Relaxed structures: WMo3N4

Biaxial strain was applied to WMo3N4 in the (0001) plane. Positive strain is tensile. The atoms and the rest of the lattice relaxed, so that the only stress is the imposed one.

WMo3N4 (P-6m2), -3% biaxial strain in the (0001) plane, relaxed in PBE:
{"group": "P-6m2", "cell": {"a": 2.775, "c": 11.641}, "sites": [["Mo", "1b", 0, 0, 0.5], ["Mo", "2g", 0, 0, 0.2521], ["N", "2h", "1/3", "2/3", 0.1186], ["N", "2i", "2/3", "1/3", 0.3791], ["W", "1a", 0, 0, 0]]}

WMo3N4 (P-6m2), -1.5% biaxial strain in the (0001) plane, relaxed in PBE:
{"group": "P-6m2", "cell": {"a": 2.818, "c": 11.544}, "sites": [["Mo", "1b", 0, 0, 0.5], ["Mo", "2g", 0, 0, 0.2522], ["N", "2h", "1/3", "2/3", 0.1184], ["N", "2i", "2/3", "1/3", 0.3791], ["W", "1a", 0, 0, 0]]}

WMo3N4 (P-6m2), +1.5% biaxial strain in the (0001) plane, relaxed in PBE:
{"group": "P-6m2", "cell": {"a": 2.904, "c": 11.356}, "sites": [["Mo", "1b", 0, 0, 0.5], ["Mo", "2g", 0, 0, 0.2526], ["N", "2h", "1/3", "2/3", 0.1181], ["N", "2i", "2/3", "1/3", 0.3786], ["W", "1a", 0, 0, 0]]}

WMo3N4 (P-6m2), +3% biaxial strain in the (0001) plane, relaxed in PBE:
{"group": "P-6m2", "cell": {"a": 2.947, "c": 11.265}, "sites": [["Mo", "1b", 0, 0, 0.5], ["Mo", "2g", 0, 0, 0.2527], ["N", "2h", "1/3", "2/3", 0.118], ["N", "2i", "2/3", "1/3", 0.3782], ["W", "1a", 0, 0, 0]]}

WMo3N4 (P-6m2), +3% biaxial strain in the (0001) plane, other dimensions held, relaxed in PBE:
{"group": "P-6m2", "cell": {"a": 2.947, "c": 11.449}, "sites": [["Mo", "1b", 0, 0, 0.5], ["Mo", "2g", 0, 0, 0.2532], ["N", "2h", "1/3", "2/3", 0.117], ["N", "2i", "2/3", "1/3", 0.3784], ["W", "1a", 0, 0, 0]]}
